Relaxed structures: Cs2HfCl6

Films of Cs2HfCl6 were cut with (110) or (111) faces. Each has the bulk's composition, and bare surfaces. Indices refer to the conventional cell of the ordered crystal (Fm-3m). The in-plane lattice was held at the bulk's, and all atoms relaxed.

The (110) surface of Cs2HfCl6 (Fm-3m), 10.9 Å film, relaxed in PBEsol (VASP):
27
Lattice="7.3065 0 0 0 10.333 0 0 0 23.7445" pbc="T T F"
Cl 1.875 5.166 6.532
Cl 5.431 5.166 6.532
Hf 3.653 5.166 8.151
Cl 3.653 2.727 8.251
Cl 3.653 7.606 8.251
Cs 0 2.765 8.354
Cs 0 7.568 8.354
Cl 1.956 5.166 9.965
Cl 5.351 5.166 9.965
Cl 1.713 0 10.135
Cl 5.593 0 10.135
Hf 0 0 11.872
Cl 0 2.441 11.872
Cs 3.653 2.634 11.872
Cs 3.653 7.699 11.872
Cl 0 7.892 11.872
Cl 1.713 0 13.609
Cl 5.593 0 13.609
Cl 1.956 5.166 13.78
Cl 5.351 5.166 13.78
Cs 0 2.765 15.39
Cs 0 7.568 15.39
Cl 3.653 2.727 15.494
Cl 3.653 7.606 15.494
Hf 3.653 5.166 15.594
Cl 1.875 5.166 17.212
Cl 5.431 5.166 17.212
